Relaxed structures: CrAu12Ag3

One point defect at a time was put into CrAu12Ag3: Ag vacancy (site 1 of 2); Ag vacancy (site 2 of 2). The perfect cell has 32 atoms. Its lattice was held, and the atoms relaxed.

CrAu12Ag3 (P4/mmm), spin-polarized, relaxed in PBEsol:
{"group": "P4/mmm", "cell": {"a": 4.087, "c": 16.062}, "sites": [["Ag", "1b", 0, 0, 0.5], ["Ag", "2g", 0, 0, 0.2489], ["Au", "1c", 0.5, 0.5, 0], ["Au", "1d", 0.5, 0.5, 0.5], ["Au", "2h", 0.5, 0.5, 0.2483], ["Au", "4i", 0, 0.5, 0.1219], ["Au", "4i", 0, 0.5, 0.3742], ["Cr", "1a", 0, 0, 0]]}

CrAu12Ag3 (P4/mmm), spin-polarized, relaxed in r2SCAN:
{"group": "P4/mmm", "cell": {"a": 4.136, "c": 16.207}, "sites": [["Ag", "1b", 0, 0, 0.5], ["Ag", "2g", 0, 0, 0.2493], ["Au", "1c", 0.5, 0.5, 0], ["Au", "1d", 0.5, 0.5, 0.5], ["Au", "2h", 0.5, 0.5, 0.2487], ["Au", "4i", 0, 0.5, 0.1224], ["Au", "4i", 0, 0.5, 0.3745], ["Cr", "1a", 0, 0, 0]]}

A neutral Ag vacancy (site 1 of 2) in CrAu12Ag3 (P4/mmm), 32-atom cell, spin-polarized, relaxed in PBEsol:
{"group": "I4/mmm", "cell": {"a": 5.78, "c": 32.124}, "sites": [["Ag", "2b", 0, 0, 0.5], ["Ag", "4e", 0, 0, 0.1247], ["Ag", "4e", 0, 0, 0.3758], ["Au", "4c", 0, 0.5, 0], ["Au", "4d", 0, 0.5, 0.25], ["Au", "8g", 0, 0.5, 0.1244], ["Au", "16m", 0.2459, 0.2459, 0.061], ["Au", "16m", 0.2496, 0.2496, 0.3116], ["Cr", "4e", 0, 0, 0.2499]]}

A neutral Ag vacancy (site 1 of 2) in CrAu12Ag3 (P4/mmm), 32-atom cell, spin-polarized, relaxed in r2SCAN:
{"group": "I4/mmm", "cell": {"a": 5.849, "c": 32.415}, "sites": [["Ag", "2b", 0, 0, 0.5], ["Ag", "4e", 0, 0, 0.1248], ["Ag", "4e", 0, 0, 0.3761], ["Au", "4c", 0, 0.5, 0], ["Au", "4d", 0, 0.5, 0.25], ["Au", "8g", 0, 0.5, 0.1241], ["Au", "16m", 0.2454, 0.2454, 0.0608], ["Au", "16m", 0.2494, 0.2494, 0.3118], ["Cr", "4e", 0, 0, 0.2498]]}

A neutral Ag vacancy (site 2 of 2) in CrAu12Ag3 (P4/mmm), 32-atom cell, spin-polarized, relaxed in PBEsol:
{"group": "I4mm", "cell": {"a": 5.78, "c": 32.124}, "sites": [["Ag", "2a", 0, 0, 0.2492], ["Ag", "2a", 0, 0, 0.3754], ["Ag", "2a", 0, 0, 0.6245], ["Ag", "2a", 0, 0, 0.7485], ["Ag", "2a", 0, 0, 0.8758], ["Au", "4b", 0, 0.5, 0.0014], ["Au", "4b", 0, 0.5, 0.1242], ["Au", "4b", 0, 0.5, 0.2484], ["Au", "4b", 0, 0.5, 0.3758], ["Au", "8c", 0.2456, 0.2456, 0.1851], ["Au", "8c", 0.2458, 0.2458, 0.0629], ["Au", "8c", 0.2495, 0.2495, 0.8122], ["Au", "8c", 0.2495, 0.2495, 0.4398], ["Cr", "2a", 0, 0, 0.001], ["Cr", "2a", 0, 0, 0.5019]]}

A neutral Ag vacancy (site 2 of 2) in CrAu12Ag3 (P4/mmm), 32-atom cell, spin-polarized, relaxed in r2SCAN:
{"group": "I4mm", "cell": {"a": 5.849, "c": 32.415}, "sites": [["Ag", "2a", 0, 0, 0.2493], ["Ag", "2a", 0, 0, 0.3753], ["Ag", "2a", 0, 0, 0.6245], ["Ag", "2a", 0, 0, 0.7484], ["Ag", "2a", 0, 0, 0.8757], ["Au", "4b", 0, 0.5, 0.0015], ["Au", "4b", 0, 0.5, 0.1243], ["Au", "4b", 0, 0.5, 0.2483], ["Au", "4b", 0, 0.5, 0.3757], ["Au", "8c", 0.2451, 0.2451, 0.1851], ["Au", "8c", 0.2453, 0.2453, 0.0632], ["Au", "8c", 0.2494, 0.2494, 0.8121], ["Au", "8c", 0.2494, 0.2494, 0.4396], ["Cr", "2a", 0, 0, 0.0009], ["Cr", "2a", 0, 0, 0.5021]]}
